Relaxed structures: Ce2BiO2

Films of Ce2BiO2 with (101) faces were cut to different thicknesses. Each has the bulk's composition, and bare surfaces. The in-plane lattice was held at the bulk's, and all atoms relaxed.

Ce2BiO2 (I4/mmm), spin-polarized, relaxed in PBE (VASP):
{"group": "I4/mmm", "cell": {"a": 4.029, "c": 13.139}, "sites": [["Bi", "2a", 0, 0, 0], ["Ce", "4e", 0, 0, 0.3411], ["O", "4d", 0, 0.5, 0.25]]}

The (101) surface of Ce2BiO2 (I4/mmm), 3.9 Å film, spin-polarized, relaxed in PBE (VASP):
5
Lattice="7.1613 -0.0004 0 -1.1333 3.8665 0 0 0 15.6278" pbc="T T F"
O 2.102 0.616 6.814
Ce 0.512 2.249 6.956
Bi 4.895 3.534 7.814
Ce 3.25 0.953 8.671
O 1.66 2.586 8.814

The (101) surface of Ce2BiO2 (I4/mmm), 7.7 Å film, spin-polarized, relaxed in PBE (VASP):
10
Lattice="7.1613 -0.0004 0 -1.1333 3.8665 0 0 0 19.4799" pbc="T T F"
Ce 0.484 2.241 6.745
O 2.015 0.591 6.783
Bi 4.781 3.501 7.803
O 1.257 2.468 8.789
Ce 2.971 0.871 8.951
Ce -0.342 1.999 10.529
O 1.371 0.402 10.691
Bi 3.876 3.235 11.677
Ce 2.144 0.629 12.735
O 0.614 2.279 12.696
